Relaxed structures: K2AgVS4

Films of K2AgVS4 with (010) faces were cut to different thicknesses. Each has the bulk's composition, and bare surfaces. The in-plane lattice was held at the bulk's, and all atoms relaxed.

K2AgVS4 (Fddd), relaxed in HSE06:
{"group": "Fddd", "origin": 2, "cell": {"a": 5.844, "b": 13.17, "c": 22.485}, "sites": [["Ag", "8b", 0.125, 0.125, 0.625], ["K", "16g", 0.125, 0.125, 0.3057], ["S", "32h", 0.0744, 0.2766, 0.4313], ["V", "8a", 0.125, 0.125, 0.125]]}

K2AgVS4 (Fddd), relaxed in PBEsol:
{"group": "Fddd", "origin": 2, "cell": {"a": 5.686, "b": 12.84, "c": 22.065}, "sites": [["Ag", "8b", 0.125, 0.125, 0.625], ["K", "16g", 0.125, 0.125, 0.3061], ["S", "32h", 0.0816, 0.2736, 0.4328], ["V", "8a", 0.125, 0.125, 0.125]]}

The (010) surface of K2AgVS4 (Fddd), 6.4 Å film, relaxed in HSE06:
16
Lattice="5.8424 0 0 -2.9212 11.2487 0 0 0 18.8142" pbc="T T F"
S 3.296 4.299 6.866
S -0.375 6.95 6.866
Ag 1.461 5.624 7.881
K 4.687 1.818 8.054
V -1.461 5.624 8.126
K -1.766 9.431 8.054
S 1.688 1.181 9.341
S 1.233 10.068 9.341
S -0.228 4.443 9.473
S 3.149 6.805 9.473
V 2.921 0 10.688
K 2.616 3.806 10.76
K 0.305 7.442 10.76
Ag 0 0 10.933
S 4.007 1.325 11.949
S -1.086 9.923 11.949

The (010) surface of K2AgVS4 (Fddd), 6.4 Å film, relaxed in PBEsol:
16
Lattice="5.6863 0 0 -2.8432 11.0325 0 0 0 18.8142" pbc="T T F"
S 3.143 4.214 6.871
S -0.3 6.819 6.871
K 4.539 1.772 8.008
Ag 1.422 5.516 8.002
K -1.696 9.26 8.008
V -1.422 5.516 8.147
S 1.632 1.214 9.311
S 1.211 9.819 9.311
S -0.21 4.303 9.503
S 3.054 6.73 9.503
V 2.843 0 10.667
Ag 0 0 10.812
K 2.569 3.744 10.807
K 0.274 7.288 10.807
S 3.965 1.302 11.943
S -1.122 9.73 11.943

The (010) surface of K2AgVS4 (Fddd), 6.4 Å film, relaxed in r2SCAN:
16
Lattice="5.7976 0 0 -2.8988 11.1442 0 0 0 18.8142" pbc="T T F"
S 3.235 4.25 6.858
S -0.337 6.894 6.858
Ag 1.449 5.572 7.93
K 4.642 1.781 8.021
K -1.743 9.363 8.021
V -1.449 5.572 8.127
S 1.673 1.202 9.328
S 1.225 9.942 9.328
S -0.224 4.37 9.487
S 3.123 6.774 9.487
V 2.899 0 10.687
K 2.605 3.791 10.793
K 0.294 7.353 10.793
Ag 0 0 10.884
S 4.012 1.322 11.956
S -1.113 9.822 11.956

The (010) surface of K2AgVS4 (Fddd), 9.6 Å film, relaxed in HSE06:
24
Lattice="5.8424 0 0 -2.9212 11.2487 0 0 0 22.0244" pbc="T T F"
S 3.295 4.281 6.543
S -0.374 6.967 6.543
Ag 1.461 5.624 7.595
V -1.461 5.624 7.794
K 4.544 1.858 8.003
K -1.623 9.391 8.003
S -0.219 4.429 9.124
S 3.141 6.819 9.124
S 1.754 1.252 9.701
S 1.167 9.996 9.701
Ag 0 0 11.012
V 2.921 0 11.012
K 2.921 4.193 11.012
K 0 7.056 11.012
S 4.088 1.252 12.323
S -1.167 9.996 12.323
S 0.219 4.429 12.901
S 2.702 6.819 12.901
K 1.298 1.858 14.021
K 1.623 9.391 14.021
V 1.461 5.624 14.231
Ag -1.461 5.624 14.429
S 2.547 4.281 15.481
S 0.374 6.967 15.481

The (010) surface of K2AgVS4 (Fddd), 9.6 Å film, relaxed in PBEsol:
24
Lattice="5.6863 0 0 -2.8432 11.0325 0 0 0 22.0244" pbc="T T F"
S 3.153 4.182 6.62
S -0.31 6.85 6.62
Ag 1.422 5.516 7.741
V -1.422 5.516 7.881
K 4.433 1.79 8.036
K -1.59 9.243 8.036
S -0.186 4.3 9.217
S 3.03 6.733 9.217
S 1.67 1.26 9.691
S 1.173 9.773 9.691
Ag 0 0 11.012
V 2.843 0 11.012
K 2.843 4.085 11.012
K 0 6.948 11.012
S 4.016 1.26 12.334
S -1.173 9.773 12.334
S 0.186 4.3 12.807
S 2.657 6.733 12.807
K 1.253 1.79 13.989
K 1.59 9.243 13.989
V 1.422 5.516 14.144
Ag -1.422 5.516 14.283
S 2.533 4.182 15.404
S 0.31 6.85 15.404

The (010) surface of K2AgVS4 (Fddd), 9.6 Å film, relaxed in r2SCAN:
24
Lattice="5.7976 0 0 -2.8988 11.1442 0 0 0 22.0244" pbc="T T F"
S 3.243 4.221 6.572
S -0.344 6.924 6.572
Ag 1.449 5.572 7.649
V -1.449 5.572 7.827
K 4.53 1.801 8.007
K -1.631 9.343 8.007
S -0.204 4.364 9.166
S 3.103 6.78 9.166
S 1.724 1.261 9.689
S 1.175 9.883 9.689
Ag 0 0 11.012
V 2.899 0 11.012
K 2.899 4.134 11.012
K 0 7.01 11.012
S 4.074 1.261 12.336
S -1.175 9.883 12.336
S 0.204 4.364 12.858
S 2.695 6.78 12.858
K 1.267 1.801 14.017
K 1.631 9.343 14.017
V 1.449 5.572 14.197
Ag -1.449 5.572 14.375
S 2.555 4.221 15.452
S 0.344 6.924 15.452

The (010) surface of K2AgVS4 (Fddd), 12.8 Å film, relaxed in HSE06:
32
Lattice="5.8424 0 0 -2.9212 11.2487 0 0 0 25.2345" pbc="T T F"
S 3.291 4.297 6.649
S -0.37 6.952 6.649
Ag 1.461 5.624 7.703
V -1.461 5.624 7.906
K 4.63 1.844 7.96
K -1.709 9.405 7.96
S -0.228 4.428 9.244
S 3.149 6.82 9.244
S 1.712 1.213 9.421
S 1.21 10.035 9.421
V 2.921 0 10.734
Ag 0 0 10.887
K 2.717 4.066 10.891
K 0.204 7.183 10.891
S 4.038 1.308 12.019
S -1.117 9.941 12.019
S 0.343 4.317 13.216
S 2.578 6.932 13.216
K 1.665 1.559 14.344
Ag -1.461 5.624 14.348
K 1.257 9.69 14.344
V 1.461 5.624 14.5
S 2.67 4.411 15.814
S 0.251 6.838 15.814
S 4.61 1.196 15.99
S -1.689 10.053 15.99
V 0 0 17.328
K -0.248 3.78 17.275
K 3.17 7.468 17.275
Ag 2.921 0 17.531
S 1.091 1.328 18.586
S 1.831 9.921 18.586

The (010) surface of K2AgVS4 (Fddd), 12.8 Å film, relaxed in PBEsol:
32
Lattice="5.6863 0 0 -2.8432 11.0325 0 0 0 25.2345" pbc="T T F"
S 3.143 4.206 6.755
S -0.299 6.827 6.755
Ag 1.422 5.516 7.9
K 4.497 1.79 8.013
V -1.422 5.516 8.026
K -1.654 9.243 8.013
S -0.202 4.292 9.37
S 3.045 6.74 9.37
S 1.65 1.245 9.474
S 1.193 9.788 9.474
V 2.843 0 10.794
Ag 0 0 10.874
K 2.694 4.004 10.998
K 0.149 7.028 10.998
S 3.994 1.293 12.09
S -1.15 9.74 12.09
S 0.271 4.224 13.145
S 2.572 6.809 13.145
K 1.571 1.512 14.237
K 1.272 9.52 14.237
Ag -1.422 5.516 14.361
V 1.422 5.516 14.441
S 2.615 4.271 15.761
S 0.228 6.761 15.761
S 4.466 1.224 15.865
S -1.623 9.809 15.865
V 0 0 17.209
K -0.232 3.726 17.222
K 3.075 7.306 17.222
Ag 2.843 0 17.334
S 1.122 1.311 18.48
S 1.721 9.722 18.48

The (010) surface of K2AgVS4 (Fddd), 12.8 Å film, relaxed in r2SCAN:
32
Lattice="5.7976 0 0 -2.8988 11.1442 0 0 0 25.2345" pbc="T T F"
S 3.233 4.243 6.689
S -0.334 6.901 6.689
Ag 1.449 5.572 7.789
K 4.596 1.799 7.972
V -1.449 5.572 7.954
K -1.697 9.345 7.972
S -0.219 4.357 9.302
S 3.117 6.787 9.302
S 1.693 1.235 9.446
S 1.206 9.91 9.446
V 2.899 0 10.769
Ag 0 0 10.888
K 2.725 4.044 10.948
K 0.174 7.101 10.948
S 4.04 1.305 12.065
S -1.141 9.839 12.065
S 0.308 4.267 13.17
S 2.59 6.877 13.17
K 1.623 1.528 14.287
Ag -1.449 5.572 14.346
K 1.276 9.616 14.287
V 1.449 5.572 14.466
S 2.655 4.337 15.789
S 0.244 6.807 15.789
S 4.567 1.215 15.933
S -1.668 9.93 15.933
V 0 0 17.281
K -0.248 3.773 17.263
K 3.147 7.371 17.263
Ag 2.899 0 17.446
S 1.115 1.329 18.545
S 1.784 9.815 18.545

The (010) surface of K2AgVS4 (Fddd), 16.1 Å film, relaxed in HSE06:
40
Lattice="5.8424 0 0 -2.9212 11.2487 0 0 0 28.4447" pbc="T T F"
S 3.295 4.286 6.525
S -0.374 6.963 6.525
Ag 1.461 5.624 7.571
V -1.461 5.624 7.777
K 4.593 1.842 7.924
K -1.671 9.407 7.924
S -0.221 4.43 9.11
S 3.142 6.819 9.11
S 1.725 1.224 9.494
S 1.196 10.025 9.494
V 2.921 0 10.809
Ag 0 0 10.907
K 2.81 4.12 10.856
K 0.111 7.129 10.856
S 4.054 1.288 12.107
S -1.133 9.961 12.107
S 0.294 4.349 12.938
S 2.627 6.899 12.938
K 1.461 1.613 14.222
Ag -1.461 5.624 14.222
V 1.461 5.624 14.222
K 1.461 9.636 14.222
S 2.627 4.349 15.507
S 0.294 6.899 15.507
S 4.709 1.288 16.337
S -1.788 9.961 16.337
Ag 2.921 0 17.538
V 0 0 17.635
K 0.111 4.12 17.589
K 2.81 7.129 17.589
S 1.196 1.224 18.951
S 1.725 10.025 18.951
S 3.142 4.43 19.334
S -0.221 6.819 19.334
K 4.171 1.842 20.521
K -1.25 9.407 20.521
V -1.461 5.624 20.668
Ag 1.461 5.624 20.874
S -0.374 4.286 21.919
S 3.295 6.963 21.919

The (010) surface of K2AgVS4 (Fddd), 16.1 Å film, relaxed in PBEsol:
40
Lattice="5.6863 0 0 -2.8432 11.0325 0 0 0 28.4447" pbc="T T F"
S 3.15 4.19 6.679
S -0.307 6.842 6.679
Ag 1.422 5.516 7.805
V -1.422 5.516 7.943
K 4.469 1.782 8.028
K -1.625 9.25 8.028
S -0.191 4.298 9.283
S 3.035 6.735 9.283
S 1.654 1.245 9.578
S 1.189 9.788 9.578
V 2.843 0 10.902
Ag 0 0 10.96
K 2.763 4.033 10.974
K 0.081 7 10.974
S 3.998 1.283 12.21
S -1.155 9.75 12.21
S 0.245 4.232 12.932
S 2.598 6.8 12.932
K 1.422 1.546 14.222
Ag -1.422 5.516 14.222
V 1.422 5.516 14.222
K 1.422 9.487 14.222
S 2.598 4.232 15.513
S 0.245 6.8 15.513
S 4.532 1.283 16.235
S -1.689 9.75 16.235
V 0 0 17.542
Ag 2.843 0 17.484
K 0.081 4.033 17.47
K 2.763 7 17.47
S 1.189 1.245 18.866
S 1.654 9.788 18.866
S 3.035 4.298 19.162
S -0.191 6.735 19.162
K 4.061 1.782 20.417
K -1.218 9.25 20.417
V -1.422 5.516 20.502
Ag 1.422 5.516 20.639
S -0.307 4.19 21.766
S 3.15 6.842 21.766

The (010) surface of K2AgVS4 (Fddd), 16.1 Å film, relaxed in r2SCAN:
40
Lattice="5.7976 0 0 -2.8988 11.1442 0 0 0 28.4447" pbc="T T F"
S 3.241 4.228 6.586
S -0.342 6.917 6.586
Ag 1.449 5.572 7.666
V -1.449 5.572 7.844
K 4.566 1.792 7.961
K -1.667 9.352 7.961
S -0.208 4.363 9.187
S 3.107 6.781 9.187
S 1.702 1.24 9.532
S 1.197 9.904 9.532
Ag 0 0 10.938
V 2.899 0 10.859
K 2.807 4.08 10.914
K 0.092 7.065 10.914
S 4.049 1.289 12.169
S -1.15 9.855 12.169
S 0.272 4.287 12.93
S 2.627 6.858 12.93
K 1.449 1.56 14.222
Ag -1.449 5.572 14.222
V 1.449 5.572 14.222
K 1.449 9.584 14.222
S 2.627 4.287 15.514
S 0.272 6.858 15.514
S 4.647 1.289 16.276
S -1.748 9.855 16.276
Ag 2.899 0 17.506
K 0.092 4.08 17.53
K 2.807 7.065 17.53
V 0 0 17.586
S 1.197 1.24 18.912
S 1.702 9.904 18.912
S 3.107 4.363 19.258
S -0.208 6.781 19.258
K 4.13 1.792 20.484
K -1.232 9.352 20.484
V -1.449 5.572 20.601
Ag 1.449 5.572 20.779
S -0.342 4.228 21.858
S 3.241 6.917 21.858
